Relaxed structures: InGa2Al5N8

One point defect at a time was put into InGa2Al5N8: N vacancy (site 7 of 8); Al vacancy (site 5 of 5); Ga-on-In antisite. The perfect cell has 64 atoms. Its lattice was held, and the atoms relaxed.

A neutral N vacancy (site 7 of 8) in InGa2Al5N8 (P3m1), 64-atom cell, spin-polarized, relaxed in r2SCAN:
{"group": "P3m1", "cell": {"a": 6.345, "c": 20.653}, "sites": [["Al", "1a", 0, 0, 0.2608], ["Al", "1a", 0, 0, 0.4998], ["Al", "1a", 0, 0, 0.9902], ["Al", "1c", "2/3", "1/3", 0.3804], ["Al", "1c", "2/3", "1/3", 0.8723], ["Al", "3d", 0.0002, 0.5001, 0.4997], ["Al", "3d", 0.006, 0.503, 0.9894], ["Al", "3d", 0.1661, 0.3323, 0.87], ["Al", "3d", 0.1666, 0.3333, 0.3801], ["Al", "3d", 0.5007, 0.0014, 0.2609], ["Ga", "1a", 0, 0, 0.7472], ["Ga", "1c", "2/3", "1/3", 0.6221], ["Ga", "3d", 0.1668, 0.3335, 0.6222], ["Ga", "3d", 0.5004, 0.0008, 0.7478], ["In", "1c", "2/3", "1/3", 0.1191], ["In", "3d", 0.1675, 0.335, 0.1261], ["N", "1a", 0, 0, 0.1702], ["N", "1a", 0, 0, 0.4086], ["N", "1a", 0, 0, 0.6532], ["N", "1a", 0, 0, 0.8986], ["N", "1c", "2/3", "1/3", 0.2895], ["N", "1c", "2/3", "1/3", 0.5275], ["N", "1c", "2/3", "1/3", 0.7803], ["N", "3d", 0.0002, 0.5001, 0.4086], ["N", "3d", 0.0025, 0.5013, 0.8983], ["N", "3d", 0.1663, 0.3327, 0.0178], ["N", "3d", 0.1665, 0.333, 0.779], ["N", "3d", 0.1666, 0.3331, 0.2889], ["N", "3d", 0.1667, 0.3334, 0.5276], ["N", "3d", 0.5001, 0.0003, 0.6535], ["N", "3d", 0.5024, 0.0048, 0.1708]]}

A neutral N vacancy (site 7 of 8) in InGa2Al5N8 (P3m1), 64-atom cell, spin-polarized, relaxed in PBEsol:
{"group": "P3m1", "cell": {"a": 6.352, "c": 20.655}, "sites": [["Al", "1a", 0, 0, 0.2603], ["Al", "1a", 0, 0, 0.4996], ["Al", "1a", 0, 0, 0.9909], ["Al", "1c", "2/3", "1/3", 0.38], ["Al", "1c", "2/3", "1/3", 0.8721], ["Al", "3d", 0.0002, 0.5001, 0.4997], ["Al", "3d", 0.0064, 0.5032, 0.9912], ["Al", "3d", 0.1662, 0.3324, 0.8711], ["Al", "3d", 0.1668, 0.3336, 0.3796], ["Al", "3d", 0.501, 0.0021, 0.2598], ["Ga", "1a", 0, 0, 0.7479], ["Ga", "1c", "2/3", "1/3", 0.6223], ["Ga", "3d", 0.1667, 0.3334, 0.6223], ["Ga", "3d", 0.5001, 0.0003, 0.7481], ["In", "1c", "2/3", "1/3", 0.1157], ["In", "3d", 0.1671, 0.3343, 0.1256], ["N", "1a", 0, 0, 0.1698], ["N", "1a", 0, 0, 0.408], ["N", "1a", 0, 0, 0.6536], ["N", "1a", 0, 0, 0.8991], ["N", "1c", "2/3", "1/3", 0.2888], ["N", "1c", "2/3", "1/3", 0.5277], ["N", "1c", "2/3", "1/3", 0.7802], ["N", "3d", 0.0002, 0.5001, 0.4082], ["N", "3d", 0.0004, 0.5002, 0.8996], ["N", "3d", 0.1659, 0.3318, 0.0185], ["N", "3d", 0.1666, 0.3332, 0.7797], ["N", "3d", 0.1667, 0.3333, 0.5277], ["N", "3d", 0.1669, 0.3337, 0.288], ["N", "3d", 0.5001, 0.0001, 0.6537], ["N", "3d", 0.5039, 0.0077, 0.169]]}

A neutral Al vacancy (site 5 of 5) in InGa2Al5N8 (P3m1), 64-atom cell, spin-polarized, relaxed in r2SCAN:
{"group": "P3m1", "cell": {"a": 6.345, "c": 20.653}, "sites": [["Al", "1a", 0, 0, 0.2613], ["Al", "1a", 0, 0, 0.4999], ["Al", "1c", "2/3", "1/3", 0.3806], ["Al", "1c", "2/3", "1/3", 0.8699], ["Al", "3d", 0.0001, 0.5001, 0.5], ["Al", "3d", 0.1667, 0.3333, 0.3805], ["Al", "3d", 0.1683, 0.3367, 0.8713], ["Al", "3d", 0.5002, 0.0004, 0.2613], ["Al", "3d", 0.5022, 0.0044, 0.9895], ["Ga", "1a", 0, 0, 0.7486], ["Ga", "1c", "2/3", "1/3", 0.6222], ["Ga", "3d", 0.1664, 0.3329, 0.6224], ["Ga", "3d", 0.5, 0, 0.7476], ["In", "1c", "2/3", "1/3", 0.1237], ["In", "3d", 0.1664, 0.3327, 0.1232], ["N", "1a", 0, 0, 0.1702], ["N", "1a", 0, 0, 0.4084], ["N", "1a", 0, 0, 0.6536], ["N", "1a", 0, 0, 0.8888], ["N", "1c", "2/3", "1/3", 0.0181], ["N", "1c", "2/3", "1/3", 0.2892], ["N", "1c", "2/3", "1/3", 0.5273], ["N", "1c", "2/3", "1/3", 0.7786], ["N", "3d", 0.0001, 0.5001, 0.4084], ["N", "3d", 0.1666, 0.3332, 0.2889], ["N", "3d", 0.1666, 0.3332, 0.5274], ["N", "3d", 0.1674, 0.3348, 0.779], ["N", "3d", 0.186, 0.372, 0.0215], ["N", "3d", 0.5, 0, 0.653], ["N", "3d", 0.5, 0.0001, 0.1707], ["N", "3d", 0.5007, 0.0014, 0.8984]]}

A neutral Al vacancy (site 5 of 5) in InGa2Al5N8 (P3m1), 64-atom cell, spin-polarized, relaxed in PBEsol:
{"group": "P3m1", "cell": {"a": 6.352, "c": 20.655}, "sites": [["Al", "1a", 0, 0, 0.2614], ["Al", "1a", 0, 0, 0.5002], ["Al", "1c", "2/3", "1/3", 0.3807], ["Al", "1c", "2/3", "1/3", 0.87], ["Al", "3d", 0.0001, 0.5001, 0.5003], ["Al", "3d", 0.1667, 0.3333, 0.3807], ["Al", "3d", 0.1672, 0.3344, 0.8717], ["Al", "3d", 0.5002, 0.0003, 0.2613], ["Al", "3d", 0.5021, 0.0042, 0.9895], ["Ga", "1a", 0, 0, 0.7491], ["Ga", "1c", "2/3", "1/3", 0.6225], ["Ga", "3d", 0.0002, 0.5001, 0.7478], ["Ga", "3d", 0.1664, 0.3327, 0.6226], ["In", "1c", "2/3", "1/3", 0.1233], ["In", "3d", 0.1663, 0.3327, 0.1223], ["N", "1a", 0, 0, 0.1699], ["N", "1a", 0, 0, 0.4083], ["N", "1a", 0, 0, 0.6536], ["N", "1a", 0, 0, 0.8896], ["N", "1c", "2/3", "1/3", 0.0186], ["N", "1c", "2/3", "1/3", 0.289], ["N", "1c", "2/3", "1/3", 0.5273], ["N", "1c", "2/3", "1/3", 0.7783], ["N", "3d", 0, 0.5, 0.6529], ["N", "3d", 0.0001, 0.5, 0.4083], ["N", "3d", 0.0003, 0.5001, 0.1703], ["N", "3d", 0.1666, 0.3332, 0.5274], ["N", "3d", 0.1666, 0.3332, 0.2888], ["N", "3d", 0.1675, 0.3349, 0.7788], ["N", "3d", 0.1853, 0.3706, 0.0214], ["N", "3d", 0.5007, 0.0015, 0.8983]]}

A neutral Ga-on-In antisite in InGa2Al5N8 (P3m1), 64-atom cell, relaxed in r2SCAN:
{"group": "P3m1", "cell": {"a": 6.345, "c": 20.653}, "sites": [["Al", "1a", 0, 0, 0.3788], ["Al", "1a", 0, 0, 0.8718], ["Al", "1b", "1/3", "2/3", 0.259], ["Al", "1b", "1/3", "2/3", 0.4986], ["Al", "1b", "1/3", "2/3", 0.9915], ["Al", "3d", 0.3301, 0.1651, 0.9935], ["Al", "3d", 0.3307, 0.1653, 0.2578], ["Al", "3d", 0.3334, 0.1667, 0.4989], ["Al", "3d", 0.5002, 0.0004, 0.8729], ["Al", "3d", 0.5004, 0.0008, 0.3781], ["Ga", "1a", 0, 0, 0.1283], ["Ga", "1a", 0, 0, 0.6222], ["Ga", "1b", "1/3", "2/3", 0.7491], ["Ga", "3d", 0.0003, 0.5002, 0.6222], ["Ga", "3d", 0.3337, 0.1668, 0.7486], ["In", "3d", 0.0002, 0.5001, 0.124], ["N", "1a", 0, 0, 0.0272], ["N", "1a", 0, 0, 0.2872], ["N", "1a", 0, 0, 0.5269], ["N", "1a", 0, 0, 0.7801], ["N", "1b", "1/3", "2/3", 0.1693], ["N", "1b", "1/3", "2/3", 0.4064], ["N", "1b", "1/3", "2/3", 0.6539], ["N", "1b", "1/3", "2/3", 0.9], ["N", "3d", 0.0002, 0.5001, 0.5268], ["N", "3d", 0.0006, 0.5003, 0.0188], ["N", "3d", 0.3144, 0.1572, 0.166], ["N", "3d", 0.331, 0.1655, 0.9013], ["N", "3d", 0.3335, 0.1667, 0.6536], ["N", "3d", 0.3336, 0.1668, 0.407], ["N", "3d", 0.5003, 0.0006, 0.7808], ["N", "3d", 0.5009, 0.0017, 0.2861]]}

A neutral Ga-on-In antisite in InGa2Al5N8 (P3m1), 64-atom cell, relaxed in PBEsol:
{"group": "P3m1", "cell": {"a": 6.352, "c": 20.655}, "sites": [["Al", "1a", 0, 0, 0.3788], ["Al", "1a", 0, 0, 0.8719], ["Al", "1b", "1/3", "2/3", 0.259], ["Al", "1b", "1/3", "2/3", 0.4986], ["Al", "1b", "1/3", "2/3", 0.9917], ["Al", "3d", 0.3299, 0.1649, 0.9937], ["Al", "3d", 0.3307, 0.1654, 0.2577], ["Al", "3d", 0.3335, 0.1668, 0.499], ["Al", "3d", 0.5002, 0.0004, 0.873], ["Al", "3d", 0.5005, 0.001, 0.3781], ["Ga", "1a", 0, 0, 0.1279], ["Ga", "1a", 0, 0, 0.6223], ["Ga", "1b", "1/3", "2/3", 0.7492], ["Ga", "3d", 0.0003, 0.5001, 0.6223], ["Ga", "3d", 0.3338, 0.1669, 0.7487], ["In", "3d", 0, 0.5, 0.1239], ["N", "1a", 0, 0, 0.0275], ["N", "1a", 0, 0, 0.2871], ["N", "1a", 0, 0, 0.5268], ["N", "1a", 0, 0, 0.78], ["N", "1b", "1/3", "2/3", 0.1691], ["N", "1b", "1/3", "2/3", 0.4063], ["N", "1b", "1/3", "2/3", 0.6539], ["N", "1b", "1/3", "2/3", 0.9001], ["N", "3d", 0.0003, 0.5002, 0.5269], ["N", "3d", 0.0005, 0.5002, 0.0189], ["N", "3d", 0.3145, 0.1573, 0.1658], ["N", "3d", 0.3311, 0.1655, 0.9014], ["N", "3d", 0.3334, 0.1667, 0.6536], ["N", "3d", 0.3335, 0.1668, 0.4069], ["N", "3d", 0.5003, 0.0006, 0.7807], ["N", "3d", 0.5009, 0.0018, 0.2859]]}
